Relaxed structures: SrIr2

Biaxial strain was applied to SrIr2 in the (001) plane. Positive strain is tensile. The atoms and the rest of the lattice relaxed, so that the only stress is the imposed one.

SrIr2 (Fd-3m), relaxed in PW91 (SIESTA):
{"group": "Fd-3m", "origin": 2, "cell": {"a": 7.759}, "sites": [["Ir", "16c", 0, 0, 0], ["Sr", "8b", 0.125, 0.125, 0.625]]}

SrIr2 (Fd-3m), -1% biaxial strain in the (001) plane, relaxed in PBEsol (VASP):
{"group": "I4_1/amd", "origin": 2, "cell": {"a": 5.354, "c": 7.74}, "sites": [["Ir", "8d", 0, 0, 0.5], ["Sr", "4a", 0, 0.25, 0.875]]}

SrIr2 (Fd-3m), -1% biaxial strain in the (001) plane, relaxed in PW91 (SIESTA):
{"group": "I4_1/amd", "origin": 2, "cell": {"a": 5.431, "c": 7.855}, "sites": [["Ir", "8d", 0, 0, 0.5], ["Sr", "4a", 0, 0.25, 0.875]]}

SrIr2 (Fd-3m), +1% biaxial strain in the (001) plane, relaxed in PBEsol (VASP):
{"group": "I4_1/amd", "origin": 2, "cell": {"a": 5.462, "c": 7.563}, "sites": [["Ir", "8d", 0, 0, 0.5], ["Sr", "4a", 0, 0.25, 0.875]]}

SrIr2 (Fd-3m), +1% biaxial strain in the (001) plane, relaxed in PW91 (SIESTA):
{"group": "I4_1/amd", "origin": 2, "cell": {"a": 5.541, "c": 7.673}, "sites": [["Ir", "8d", 0, 0, 0.5], ["Sr", "4a", 0, 0.25, 0.875]]}

SrIr2 (Fd-3m), +2% biaxial strain in the (001) plane, relaxed in PBEsol (VASP):
{"group": "I4_1/amd", "origin": 2, "cell": {"a": 5.516, "c": 7.484}, "sites": [["Ir", "8d", 0, 0, 0.5], ["Sr", "4a", 0, 0.25, 0.875]]}

SrIr2 (Fd-3m), +2% biaxial strain in the (001) plane, relaxed in PW91 (SIESTA):
{"group": "I4_1/amd", "origin": 2, "cell": {"a": 5.596, "c": 7.591}, "sites": [["Ir", "8d", 0, 0, 0.5], ["Sr", "4a", 0, 0.25, 0.875]]}

SrIr2 (Fd-3m), +2% biaxial strain in the (001) plane, other dimensions held, relaxed in PBEsol (VASP):
{"group": "I4_1/amd", "origin": 2, "cell": {"a": 5.516, "c": 7.648}, "sites": [["Ir", "8d", 0, 0, 0.5], ["Sr", "4a", 0, 0.25, 0.875]]}

SrIr2 (Fd-3m), +2% biaxial strain in the (001) plane, other dimensions held, relaxed in PW91 (SIESTA):
{"group": "I4_1/amd", "origin": 2, "cell": {"a": 5.596, "c": 7.759}, "sites": [["Ir", "8d", 0, 0, 0.5], ["Sr", "4a", 0, 0.25, 0.875]]}
